Relaxed structures: Ga3AsSb2

Films of Ga3AsSb2 with (11-20) faces were cut to different thicknesses. Each has the bulk's composition, and bare surfaces. Indices refer to the conventional cell of the ordered crystal (P3m1). On the cubic axes of the simpler crystal in which As and Sb aren't told apart, (11-20) is of the type {110}. The in-plane lattice was held at the bulk's, and all atoms relaxed.

The (11-20) surface of Ga3AsSb2 (P3m1), 4.3 Å film, relaxed in PBE (GPAW):
12
Lattice="10.5097 0 0 0 7.4347 0 0 0 15.1462" pbc="T T F"
Sb 8.047 3.863 6.146
Sb 4.472 6.427 6.123
As 1.02 1.431 6.414
Ga 6.877 6.013 7.231
Ga 3.296 1.074 7.323
Ga 10.445 3.497 7.283
Ga 3.296 4.791 7.823
Ga 6.877 2.295 7.915
Ga 10.445 7.215 7.863
As 1.02 5.148 8.732
Sb 8.047 0.146 9
Sb 4.472 2.709 9.024

The (11-20) surface of Ga3AsSb2 (P3m1), 6.4 Å film, relaxed in PBE (GPAW):
18
Lattice="10.5097 0 0 0 7.4347 0 0 0 17.2924" pbc="T T F"
Sb 7.952 3.668 6.172
Sb 4.265 6.133 6.176
As 0.863 1.262 6.41
Ga 3.275 1.055 6.912
Ga 6.853 5.999 6.855
Ga 10.492 3.526 7.001
Ga 0.249 0.209 8.646
Sb 8.032 0.172 8.646
Sb 4.503 2.682 8.646
Ga 7.231 2.764 8.646
As 1 5.149 8.646
Ga 3.546 5.218 8.646
Ga 10.492 3.526 10.292
Ga 3.275 1.055 10.381
Ga 6.853 5.999 10.437
As 0.863 1.262 10.883
Sb 7.952 3.668 11.12
Sb 4.265 6.133 11.116

The (11-20) surface of Ga3AsSb2 (P3m1), 8.6 Å film, relaxed in PBE (GPAW):
24
Lattice="10.5097 0 0 0 7.4347 0 0 0 19.4386" pbc="T T F"
Sb 7.965 3.674 6.119
Sb 4.286 6.152 6.098
As 0.84 1.253 6.453
Ga 6.832 5.944 6.93
Ga 3.233 0.99 7.001
Ga 10.439 3.485 7.137
Ga 7.112 2.637 8.464
Ga 3.497 5.114 8.469
Ga 0.193 0.113 8.602
Sb 7.997 0.111 8.71
Sb 4.428 2.609 8.714
As 0.981 5.093 8.728
As 0.981 1.376 10.711
Sb 7.997 3.828 10.728
Sb 4.428 6.326 10.725
Ga 0.193 3.83 10.836
Ga 3.497 1.396 10.97
Ga 7.112 6.354 10.974
Ga 10.439 7.202 12.302
Ga 3.233 4.707 12.437
Ga 6.832 2.227 12.508
As 0.84 4.97 12.985
Sb 4.286 2.435 13.34
Sb 7.965 7.391 13.32
